Crystal record: TaRuAgCu (Pmmm)

This crystal was built from TaRuPtCu (Pmmm) by replacing Pt by Ag.

How was it computed?
The DFT code relaxed the cell in r2SCAN, with the DFT code's soft PAW datasets, plane waves to 500 eV, Gaussian smearing of 0.1 eV. A copy was also relaxed with the hybrid HSE06.

Computing times, on virtual CPUs of a shared AMD EPYC server
Method | k-points | One run
r2SCAN | 11×10×9 | 48 s on 1 CPU
r2SCAN+rVV10 | 11×10×9 | 22 s on 1 CPU
HISS | 9×8×7 | 35 s on 4 CPUs
HSE06 | 9×8×7 | 37 s on 4 CPUs
One run is the wall time to compute the 4-atom cell from scratch, at fixed geometry with those k-points, plus any analysis of its bands, orbitals and charges, which differs between methods.

A machine-learned potential finds that this structure, once disturbed, distorts and gains at least 15 meV per atom. The plasma energy is the unscreened one, from the bands' slopes on the Fermi surface, which was sampled on a fine grid of its own, and not on the k-mesh. It is not the plasmon's energy, which is shifted by transitions between bands. Among metals that have been measured, Drude fits to optical data mostly come within 10% of such values for simple and noble metals. They are up to about 40% lower for transition metals and their compounds, and lower still for strongly correlated ones. The mean over directions is a root mean square. Spin-orbit coupling can matter with Ta: in tests on metals with 5d elements, it lowered the plasma energy by 5% typically and 17% at most. The product ρλ of resistivity and mean free path follows from the Fermi surface alone, which was sampled on a fine grid of its own, and not on the k-mesh. It assumes one mean free path λ for all electrons, and gives neither ρ nor λ by itself. The smaller it is, the less resistivity a thin film's or wire's surfaces add. As a guide to real films it is rough: among metals that have been measured, fits to resistivity against thickness match it for some, and are larger for most, at times tenfold. The mean over directions is a harmonic one. Spin-orbit coupling can matter with Ta: in tests on W and Pt, it raised ρλ by 10 to 25%. HSE06 tends to make a metal's bands too wide and its moments too large, so a GGA is often nearer to measurement.

Where are the atoms?
The crystal is orthorhombic (Pmmm). Its primitive cell in POSCAR format:
TaRuAgCu
1.0
3.7674 0 0
0 3.5694 0
0 0 4.4199
Cu Ru Ta Ag
1 1 1 1
Direct
0 0.5 0.5
0.5 0.5 0
0 0 0
0.5 0 0.5

What does the calculation predict?
Property | Method and value
Formation energy (eV/atom) | r2SCAN gives 0.128, HSE06 gives 0.112
Volume per atom (Å³) | r2SCAN gives 14.86, HSE06 gives 14.90
Drude plasma energy (mean over directions), in eV | r2SCAN gives 4.61
Resistivity times mean free path, ρλ (mean over directions), in 10⁻¹⁶ Ω m² | r2SCAN gives 10.5

It has no band gap in r2SCAN. It has none in HISS or HSE06 either.

What is known of its stability?
At 0 K, PBEsol in a DFT program finds no imaginary vibration at the zone centre, though the machine-learned potential MACE-MPA-0 finds it unstable, with imaginary vibration in a supercell of 32 atoms (down to 56i cm⁻¹). In r2SCAN it is unstable against its elements.